Relaxed structures: CsMgTlF4

One point defect at a time was put into CsMgTlF4: F vacancy (2-fold site); Tl-on-Cs antisite. The perfect cell has 35 atoms. Its lattice was held, and the atoms relaxed.

CsMgTlF4 (I4mm), relaxed in vdW-DF2 (VASP):
{"group": "I4mm", "cell": {"a": 4.176, "c": 15.091}, "sites": [["Cs", "2a", 0, 0, 0.9996], ["F", "2a", 0, 0, 0.5301], ["F", "2a", 0, 0, 0.7952], ["F", "4b", 0, 0.5, 0.1648], ["Mg", "2a", 0, 0, 0.6615], ["Tl", "2a", 0, 0, 0.2973]]}

CsMgTlF4 (I4mm), relaxed in LDA (SIESTA):
{"group": "I4mm", "cell": {"a": 4.015, "c": 14.175}, "sites": [["Cs", "2a", 0, 0, 0.0018], ["F", "2a", 0, 0, 0.5232], ["F", "2a", 0, 0, 0.7998], ["F", "4b", 0, 0.5, 0.1645], ["Mg", "2a", 0, 0, 0.6608], ["Tl", "2a", 0, 0, 0.2987]]}

A neutral F vacancy (2-fold site) in CsMgTlF4 (I4mm), 35-atom cell, spin-polarized, relaxed in r2SCAN (VASP):
{"group": "I4", "cell": {"a": 9.092, "c": 14.907}, "sites": [["Cs", "2a", 0, 0, 0.9919], ["Cs", "8c", 0.1011, 0.6956, 0.5037], ["F", "2a", 0, 0, 0.479], ["F", "4b", 0, 0.5, 0.3336], ["F", "8c", 0.0971, 0.1954, 0.3367], ["F", "8c", 0.0999, 0.201, 0.8331], ["F", "8c", 0.1023, 0.6997, 0.9666], ["F", "8c", 0.1093, 0.6984, 0.7052], ["Mg", "2a", 0, 0, 0.3513], ["Mg", "8c", 0.1006, 0.6986, 0.8366], ["Tl", "2a", 0, 0, 0.7045], ["Tl", "8c", 0.0972, 0.7077, 0.2023]]}

A neutral F vacancy (2-fold site) in CsMgTlF4 (I4mm), 35-atom cell, spin-polarized, relaxed in PBEsol (GPAW):
{"group": "I4", "cell": {"a": 9.108, "c": 14.782}, "sites": [["Cs", "2a", 0, 0, 0.9908], ["Cs", "8c", 0.1013, 0.6954, 0.5023], ["F", "2a", 0, 0, 0.4821], ["F", "4b", 0, 0.5, 0.3338], ["F", "8c", 0.0973, 0.1953, 0.337], ["F", "8c", 0.0998, 0.201, 0.8334], ["F", "8c", 0.1023, 0.7, 0.9691], ["F", "8c", 0.1106, 0.6988, 0.7027], ["Mg", "2a", 0, 0, 0.3523], ["Mg", "8c", 0.1008, 0.6987, 0.8364], ["Tl", "2a", 0, 0, 0.7047], ["Tl", "8c", 0.0975, 0.7076, 0.2024]]}

A neutral F vacancy (2-fold site) in CsMgTlF4 (I4mm), 35-atom cell, spin-polarized, relaxed in vdW-DF2 (VASP):
{"group": "I4", "cell": {"a": 9.338, "c": 15.091}, "sites": [["Cs", "2a", 0, 0, 0.9901], ["Cs", "8c", 0.1015, 0.6951, 0.5019], ["F", "2a", 0, 0, 0.4837], ["F", "4b", 0, 0.5, 0.3352], ["F", "8c", 0.0957, 0.1937, 0.3375], ["F", "8c", 0.1004, 0.2013, 0.8346], ["F", "8c", 0.1028, 0.6996, 0.9684], ["F", "8c", 0.1089, 0.6984, 0.7047], ["Mg", "2a", 0, 0, 0.3554], ["Mg", "8c", 0.1003, 0.6984, 0.837], ["Tl", "2a", 0, 0, 0.7006], ["Tl", "8c", 0.0976, 0.7076, 0.1984]]}

A neutral F vacancy (2-fold site) in CsMgTlF4 (I4mm), 35-atom cell, spin-polarized, relaxed in LDA (SIESTA) (doubtful):
{"group": "I4", "cell": {"a": 8.978, "c": 14.175}, "sites": [["Cs", "2a", 0, 0, 0.9918], ["Cs", "8c", 0.1009, 0.6961, 0.499], ["F", "2a", 0, 0, 0.4868], ["F", "4b", 0, 0.5, 0.335], ["F", "8c", 0.0977, 0.1962, 0.3373], ["F", "8c", 0.0998, 0.2017, 0.8357], ["F", "8c", 0.1021, 0.7004, 0.9758], ["F", "8c", 0.1084, 0.7017, 0.6997], ["Mg", "2a", 0, 0, 0.3513], ["Mg", "8c", 0.1014, 0.6996, 0.8379], ["Tl", "2a", 0, 0, 0.6989], ["Tl", "8c", 0.0977, 0.7021, 0.1974]]}

A neutral Tl-on-Cs antisite in CsMgTlF4 (I4mm), 35-atom cell, relaxed in r2SCAN (VASP):
{"group": "I4", "cell": {"a": 9.092, "c": 14.907}, "sites": [["Cs", "8c", 0.0997, 0.6981, 0.5024], ["F", "2a", 0, 0, 0.2077], ["F", "2a", 0, 0, 0.4699], ["F", "4b", 0, 0.5, 0.3372], ["F", "8c", 0.0978, 0.7096, 0.9684], ["F", "8c", 0.0989, 0.1976, 0.8333], ["F", "8c", 0.1007, 0.2001, 0.336], ["F", "8c", 0.1007, 0.6974, 0.7059], ["Mg", "2a", 0, 0, 0.3401], ["Mg", "8c", 0.0994, 0.7002, 0.838], ["Tl", "2a", 0, 0, 0.7046], ["Tl", "2a", 0, 0, 0.9836], ["Tl", "8c", 0.0978, 0.7045, 0.2044]]}

A neutral Tl-on-Cs antisite in CsMgTlF4 (I4mm), 35-atom cell, relaxed in PBEsol (GPAW):
{"group": "I4", "cell": {"a": 9.108, "c": 14.782}, "sites": [["Cs", "8c", 0.1001, 0.698, 0.5012], ["F", "2a", 0, 0, 0.2056], ["F", "2a", 0, 0, 0.4728], ["F", "4b", 0, 0.5, 0.3378], ["F", "8c", 0.0977, 0.71, 0.9708], ["F", "8c", 0.0991, 0.1978, 0.833], ["F", "8c", 0.1005, 0.2001, 0.3366], ["F", "8c", 0.1011, 0.6964, 0.7033], ["Mg", "2a", 0, 0, 0.3406], ["Mg", "8c", 0.0994, 0.7002, 0.8378], ["Tl", "2a", 0, 0, 0.7051], ["Tl", "2a", 0, 0, 0.9826], ["Tl", "8c", 0.0969, 0.7048, 0.205]]}

A neutral Tl-on-Cs antisite in CsMgTlF4 (I4mm), 35-atom cell, relaxed in vdW-DF2 (VASP):
{"group": "I4", "cell": {"a": 9.338, "c": 15.091}, "sites": [["Cs", "8c", 0.0995, 0.6986, 0.5005], ["F", "2a", 0, 0, 0.2061], ["F", "2a", 0, 0, 0.4714], ["F", "4b", 0, 0.5, 0.3382], ["F", "8c", 0.0981, 0.7085, 0.9705], ["F", "8c", 0.0992, 0.1984, 0.8345], ["F", "8c", 0.1002, 0.6979, 0.7051], ["F", "8c", 0.1006, 0.2002, 0.3369], ["Mg", "2a", 0, 0, 0.3401], ["Mg", "8c", 0.0995, 0.7005, 0.8387], ["Tl", "2a", 0, 0, 0.7016], ["Tl", "2a", 0, 0, 0.9873], ["Tl", "8c", 0.0984, 0.7033, 0.2014]]}

A neutral Tl-on-Cs antisite in CsMgTlF4 (I4mm), 35-atom cell, relaxed in LDA (SIESTA):
{"group": "I4", "cell": {"a": 8.978, "c": 14.175}, "sites": [["Cs", "8c", 0.0994, 0.6987, 0.4985], ["F", "2a", 0, 0, 0.1994], ["F", "2a", 0, 0, 0.4773], ["F", "4b", 0, 0.5, 0.3387], ["F", "8c", 0.098, 0.7095, 0.9777], ["F", "8c", 0.0993, 0.1983, 0.8349], ["F", "8c", 0.1003, 0.6979, 0.7004], ["F", "8c", 0.1005, 0.2001, 0.3366], ["Mg", "2a", 0, 0, 0.3396], ["Mg", "8c", 0.0994, 0.7007, 0.8394], ["Tl", "2a", 0, 0, 0.701], ["Tl", "2a", 0, 0, 0.9885], ["Tl", "8c", 0.0984, 0.7031, 0.2]]}
